Relaxed structures: In3AlP4

In In3AlP4, every P atom was replaced by As or Sb. Each began in the structure of In3AlP4, and the atoms and the lattice relaxed within its symmetry.

In3AlAs4 (R3m), held on the lattice of In3AlP4, relaxed in PBEsol (VASP):
{"group": "R3m", "cell": {"a": 4.083, "c": 40.04}, "sites": [["Al", "3a", 0, 0, 0.7493], ["As", "3a", 0, 0, 0.0667], ["As", "3a", 0, 0, 0.3135], ["As", "3a", 0, 0, 0.5611], ["As", "3a", 0, 0, 0.8086], ["In", "3a", 0, 0, 0.0028], ["In", "3a", 0, 0, 0.2502], ["In", "3a", 0, 0, 0.4978]]}
